Relaxed structures: W2Al3

In W2Al3, every Al atom was replaced by Mg or Si. Each began in the structure of W2Al3, and the atoms and the lattice relaxed within its symmetry.

W2Si3 (Fmmm), unstable to distortion according to a learned potential, relaxed in PBE (VASP):
{"group": "Fmmm", "cell": {"a": 3.298, "b": 4.471, "c": 20.017}, "sites": [["Si", "4a", 0, 0, 0], ["Si", "8i", 0, 0, 0.1977], ["W", "8i", 0, 0, 0.4024]]}

W2Mg3 (Fmmm), held on the lattice of W2Al3, relaxed in PBE (VASP):
{"group": "Fmmm", "cell": {"a": 3.339, "b": 4.354, "c": 21.495}, "sites": [["Mg", "4a", 0, 0, 0], ["Mg", "8i", 0, 0, 0.1982], ["W", "8i", 0, 0, 0.3998]]}
